Cd4Hg2S3Te2Se (Cm)

Cd4Hg2S3Te2Se was built from Cd4Hg2S3Te3 (Cm; itself made from CdS by substitution) by replacing 33.3% of the Te by Se in an ordered pattern.

We optimised the atoms and lattice with plane-wave r2SCAN in our DFT code, keeping the symmetry. We then ran the hybrid HSE06 (VASP) on the result. For comparison we relaxed it with PBEsol (our DFT code).

Computing times, on virtual CPUs of a shared AMD EPYC server
Method | k-points | One run
r2SCAN (our DFT code) | 6×4×6 | 2.3 min on 2 CPUs
PBEsol (our DFT code) | 6×4×6 | 2.9 min on 1 CPU
SCAN (VASP) | 6×4×6 | not given
HSE06 (VASP) | 3×2×3 | not given
HISS (our DFT code) | 4×3×4 | 98 s on 4 CPUs
One run is the wall time to compute the 12-atom cell from scratch, at fixed geometry with those k-points, plus any analysis of its bands, orbitals and charges, which differs between methods. Semilocal runs correct the energies, forces and stresses of HISS (our DFT code) for a coarse k-mesh, and a single run's time leaves them out.

Spin-orbit coupling is left out of the properties listed below, though the crystal holds Hg and Te. The formation energy's elemental references include the S8 molecule.

The crystal is monoclinic, Cm (No. 8), with a = 22.545 Å, b = 4.364 Å, c = 7.132 Å, β = 90.0°. Its sites are S 2a (0.4417, 0, 0.884), 2a (0.8924, 0, 0.382), 2a (0.1082, 0, 0.876); Cd 2a (0.7877, 0, 0.504), 2a (0.2188, 0, 0.972), 2a (0.1114, 0, 0.522), 2a (0.5529, 0, 0.969); Se 2a (0.7801, 0, 0.874); Te 2a (0.2248, 0, 0.367), 2a (0.5521, 0, 0.368); Hg 2a (0.4384, 0, 0.522), 2a (0.8916, 0, 0.021).

Property | Method and value
Band gap (eV) | r2SCAN gives 0.18, HSE06 gives 0.65, PBEsol gives 0.00
Formation energy (eV/atom) | r2SCAN gives −0.511, PBEsol gives −0.378
Volume per atom (Å³) | r2SCAN gives 29.24, PBEsol gives 28.41
Bulk modulus (GPa) | PBEsol gives 50

The r2SCAN gap is so narrow that the bands may be crossed or inverted. The hybrid HISS in our DFT code disagrees on the band gap, giving 0.98 eV.

At 0 K, r2SCAN finds no imaginary vibration at the zone centre. Its r2SCAN energy of mixing from Cd4Hg2S3Te3 and Cd4Hg2S3Se3 in the Cm structure is +9 meV/atom.